Relaxed structures: HgZn3S3Se

In HgZn3S3Se, every Zn atom was replaced by Be, Mg or Cd. Each began in the structure of HgZn3S3Se, and the atoms and the lattice relaxed within its symmetry.

HgZn3S3Se (P3m1), relaxed in PBEsol (VASP):
{"group": "P3m1", "cell": {"a": 3.913, "c": 12.968}, "sites": [["Hg", "1b", "1/3", "2/3", 0.5091], ["S", "1b", "1/3", "2/3", 0.7025], ["S", "1c", "2/3", "1/3", 0.4249], ["S", "1c", "2/3", "1/3", 0.9369], ["Se", "1b", "1/3", "2/3", 0.1802], ["Zn", "1b", "1/3", "2/3", 0.9919], ["Zn", "1c", "2/3", "1/3", 0.2472], ["Zn", "1c", "2/3", "1/3", 0.7574]]}

HgZn3S3Se (P3m1), relaxed in r2SCAN (GPAW):
{"group": "P3m1", "cell": {"a": 3.928, "c": 13.06}, "sites": [["Hg", "1b", "1/3", "2/3", 0.5095], ["S", "1b", "1/3", "2/3", 0.7034], ["S", "1c", "2/3", "1/3", 0.423], ["S", "1c", "2/3", "1/3", 0.9371], ["Se", "1b", "1/3", "2/3", 0.1797], ["Zn", "1b", "1/3", "2/3", 0.9925], ["Zn", "1c", "2/3", "1/3", 0.2462], ["Zn", "1c", "2/3", "1/3", 0.7586]]}

HgZn3S3Se (P3m1), relaxed in optB88-vdW (CP2K):
{"group": "P3m1", "cell": {"a": 3.985, "c": 13.249}, "sites": [["Hg", "1b", "1/3", "2/3", 0.5096], ["S", "1b", "1/3", "2/3", 0.7038], ["S", "1c", "2/3", "1/3", 0.4238], ["S", "1c", "2/3", "1/3", 0.9369], ["Se", "1b", "1/3", "2/3", 0.1794], ["Zn", "1b", "1/3", "2/3", 0.9914], ["Zn", "1c", "2/3", "1/3", 0.2466], ["Zn", "1c", "2/3", "1/3", 0.7585]]}

HgBe3S3Se (P3m1), relaxed in PBEsol (VASP):
{"group": "P3m1", "cell": {"a": 3.606, "c": 12.275}, "sites": [["Be", "1b", "1/3", "2/3", 0.9933], ["Be", "1c", "2/3", "1/3", 0.2367], ["Be", "1c", "2/3", "1/3", 0.7692], ["Hg", "1b", "1/3", "2/3", 0.5167], ["S", "1b", "1/3", "2/3", 0.7165], ["S", "1c", "2/3", "1/3", 0.4042], ["S", "1c", "2/3", "1/3", 0.9397], ["Se", "1b", "1/3", "2/3", 0.1738]]}

HgMg3S3Se (P3m1), relaxed in PBEsol (VASP):
{"group": "P3m1", "cell": {"a": 4.11, "c": 13.204}, "sites": [["Hg", "1b", "1/3", "2/3", 0.5053], ["Mg", "1b", "1/3", "2/3", 0.9884], ["Mg", "1c", "2/3", "1/3", 0.2512], ["Mg", "1c", "2/3", "1/3", 0.75], ["S", "1b", "1/3", "2/3", 0.6985], ["S", "1c", "2/3", "1/3", 0.4375], ["S", "1c", "2/3", "1/3", 0.9354], ["Se", "1b", "1/3", "2/3", 0.1836]]}

HgCd3S3Se (P3m1), relaxed in PBEsol (VASP):
{"group": "P3m1", "cell": {"a": 4.182, "c": 13.638}, "sites": [["Cd", "1b", "1/3", "2/3", 0.9916], ["Cd", "1c", "2/3", "1/3", 0.2567], ["Cd", "1c", "2/3", "1/3", 0.7478], ["Hg", "1b", "1/3", "2/3", 0.5028], ["S", "1b", "1/3", "2/3", 0.6902], ["S", "1c", "2/3", "1/3", 0.4421], ["S", "1c", "2/3", "1/3", 0.9337], ["Se", "1b", "1/3", "2/3", 0.1852]]}

HgCd3S3Se (P3m1), relaxed in optB88-vdW (CP2K):
{"group": "P3m1", "cell": {"a": 4.272, "c": 13.959}, "sites": [["Cd", "1b", "1/3", "2/3", 0.9916], ["Cd", "1c", "2/3", "1/3", 0.2562], ["Cd", "1c", "2/3", "1/3", 0.7482], ["Hg", "1b", "1/3", "2/3", 0.5034], ["S", "1b", "1/3", "2/3", 0.6906], ["S", "1c", "2/3", "1/3", 0.4414], ["S", "1c", "2/3", "1/3", 0.9337], ["Se", "1b", "1/3", "2/3", 0.1849]]}

HgCd3S3Se (P3m1), held on the lattice of HgZn3S3Se, relaxed in PBEsol (VASP):
{"group": "P3m1", "cell": {"a": 3.913, "c": 12.968}, "sites": [["Cd", "1b", "1/3", "2/3", 0.9915], ["Cd", "1c", "2/3", "1/3", 0.2587], ["Cd", "1c", "2/3", "1/3", 0.7488], ["Hg", "1b", "1/3", "2/3", 0.505], ["S", "1b", "1/3", "2/3", 0.69], ["S", "1c", "2/3", "1/3", 0.4412], ["S", "1c", "2/3", "1/3", 0.9326], ["Se", "1b", "1/3", "2/3", 0.182]]}
